Relaxed structures: MgSnBi2

Films of MgSnBi2 with (110) faces were cut to different thicknesses. Each has the bulk's composition, and bare surfaces. The in-plane lattice was held at the bulk's, and all atoms relaxed.

The (110) surface of MgSnBi2 (I-42d), 7.1 Å film, relaxed in r2SCAN:
12
Lattice="8.1807 -0.0089 0 -2.6266 7.7476 0 0 0 17.7846" pbc="T T F"
Bi 2.708 0.865 6.131
Bi 5.608 4.807 6.326
Sn -2.414 7.647 7.009
Mg 3.027 3.604 7.074
Mg 3.517 0.407 8.892
Bi 6.496 0.988 8.902
Sn 6.749 3.95 8.892
Bi 1.294 5.146 8.883
Mg -2.295 7.596 10.71
Sn 2.94 3.7 10.776
Bi 5.572 4.757 11.458
Bi 2.825 1.027 11.653

The (110) surface of MgSnBi2 (I-42d), 7.1 Å film, relaxed in PBEsol:
12
Lattice="8.1438 0 0 -2.6064 7.7155 0 0 0 17.7846" pbc="T T F"
Bi 2.636 0.744 6.137
Bi 5.544 4.759 6.345
Mg 3.03 3.467 7.13
Sn -2.458 7.555 7.101
Bi 1.287 5.173 8.782
Mg 3.436 0.456 8.892
Sn 6.717 3.946 8.892
Bi 6.424 0.983 9.002
Sn 2.968 3.769 10.684
Mg -2.153 7.593 10.655
Bi 5.572 4.798 11.44
Bi 2.908 1.122 11.647

The (110) surface of MgSnBi2 (I-42d), 9.5 Å film, relaxed in r2SCAN:
16
Lattice="8.1807 -0.0089 0 -2.6266 7.7476 0 0 0 20.1588" pbc="T T F"
Bi 2.702 0.853 6.042
Bi 5.62 4.847 6.339
Mg 3.087 3.52 7.095
Sn -2.332 7.649 7.135
Mg 3.762 0.152 8.66
Sn 6.807 3.996 8.869
Bi 1.394 5.004 8.868
Bi 6.581 1.055 8.986
Bi 2.491 1.059 11.173
Sn 2.716 4.001 11.29
Bi 5.484 4.999 11.29
Mg 7.852 0.148 11.498
Sn 1.758 7.645 13.024
Mg -1.003 3.525 13.064
Bi 1.529 4.851 13.82
Bi 6.793 0.849 14.117

The (110) surface of MgSnBi2 (I-42d), 9.5 Å film, relaxed in PBEsol:
16
Lattice="8.1438 0 0 -2.6064 7.7155 0 0 0 20.1588" pbc="T T F"
Bi 2.665 0.792 6.051
Bi 5.596 4.846 6.375
Mg 3.136 3.423 7.161
Sn -2.343 7.615 7.195
Mg 3.696 0.17 8.683
Bi 1.447 5.011 8.845
Sn -1.323 4.038 8.887
Bi 6.508 1.111 8.992
Bi 2.436 1.111 11.167
Sn 2.749 4.038 11.272
Bi 5.519 5.011 11.313
Mg 7.767 0.17 11.476
Mg -0.936 3.423 12.998
Sn 1.728 7.615 12.963
Bi 1.524 4.846 13.783
Bi 6.737 0.792 14.107

The (110) surface of MgSnBi2 (I-42d), 11.9 Å film, relaxed in r2SCAN:
20
Lattice="8.1807 -0.0089 0 -2.6266 7.7476 0 0 0 22.5331" pbc="T T F"
Bi 2.687 0.771 5.996
Bi 5.586 4.729 6.441
Mg 3.022 3.417 7.108
Sn -2.336 7.565 7.11
Mg 3.743 0.074 8.614
Bi 1.313 4.923 8.847
Bi 6.553 0.926 8.95
Sn 6.758 3.868 8.973
Bi 2.664 1.038 11.144
Mg 8.112 0.04 11.267
Sn 2.643 3.966 11.267
Bi 5.423 4.882 11.389
Sn 4.052 0.099 13.56
Bi 6.774 1.234 13.583
Bi 1.31 4.919 13.686
Mg 6.682 4.169 13.919
Mg 3.284 3.782 15.425
Sn -2.36 7.531 15.423
Bi 2.862 0.933 16.092
Bi 5.684 4.947 16.537

The (110) surface of MgSnBi2 (I-42d), 11.9 Å film, relaxed in PBEsol:
20
Lattice="8.1438 0 0 -2.6064 7.7155 0 0 0 22.5331" pbc="T T F"
Bi 2.546 0.676 5.964
Bi 5.513 4.65 6.538
Mg 3.001 3.249 7.203
Sn -2.398 7.462 7.22
Mg 3.637 0.006 8.545
Bi 1.277 4.849 8.836
Bi 6.428 0.859 9.045
Sn 6.702 3.794 9.044
Bi 2.692 1.063 11.087
Mg 8.141 0.002 11.267
Sn 2.612 3.97 11.267
Bi 5.392 4.825 11.446
Sn 4.088 0.152 13.489
Bi 6.781 1.351 13.488
Bi 1.352 4.954 13.697
Mg 6.695 4.268 13.988
Mg 3.42 3.833 15.331
Sn -2.299 7.599 15.314
Bi 2.896 1.005 15.995
Bi 5.712 5.087 16.569

The (110) surface of MgSnBi2 (I-42d), 14.2 Å film, relaxed in r2SCAN:
24
Lattice="8.1807 -0.0089 0 -2.6266 7.7476 0 0 0 24.9073" pbc="T T F"
Bi 2.75 0.848 6.018
Bi 5.644 4.774 6.387
Mg 3.081 3.496 7.144
Sn -2.275 7.6 7.088
Mg 3.797 0.116 8.624
Bi 6.609 0.958 8.918
Sn 6.818 3.892 8.909
Bi 1.372 4.97 8.929
Bi 2.683 1.087 11.143
Mg 8.14 0.062 11.247
Sn 2.719 4.005 11.346
Bi 5.498 4.928 11.309
Sn 4.032 0.132 13.561
Bi 6.812 1.054 13.598
Mg 6.826 3.936 13.66
Bi 1.369 4.961 13.764
Sn 8.131 0.018 15.999
Bi 2.685 1.097 15.978
Bi 5.295 4.832 15.989
Mg 2.484 3.99 16.284
Sn -0.962 3.726 17.819
Mg 1.768 7.37 17.763
Bi 6.957 0.9 18.52
Bi 1.437 4.722 18.889

The (110) surface of MgSnBi2 (I-42d), 14.2 Å film, relaxed in PBEsol:
24
Lattice="8.1438 0 0 -2.6064 7.7155 0 0 0 24.9073" pbc="T T F"
Bi 2.67 0.83 6.002
Bi 5.617 4.762 6.465
Mg 3.107 3.409 7.246
Sn -2.294 7.563 7.175
Mg 3.717 0.084 8.573
Bi 6.507 0.956 8.965
Sn 6.793 3.875 8.965
Bi 1.379 4.939 8.966
Bi 2.731 1.141 11.106
Mg 0.022 0.102 11.211
Sn 2.749 4.04 11.381
Bi 5.52 4.948 11.351
Sn 4.052 0.182 13.526
Bi 6.823 1.09 13.556
Mg -1.281 3.96 13.696
Bi 1.428 4.999 13.801
Sn 8.097 0.017 15.942
Bi 2.682 1.081 15.941
Bi 5.204 4.813 15.942
Mg 2.414 3.942 16.335
Sn -0.991 3.705 17.732
Mg 1.803 7.267 17.661
Bi 6.92 0.904 18.442
Bi 1.367 4.688 18.905
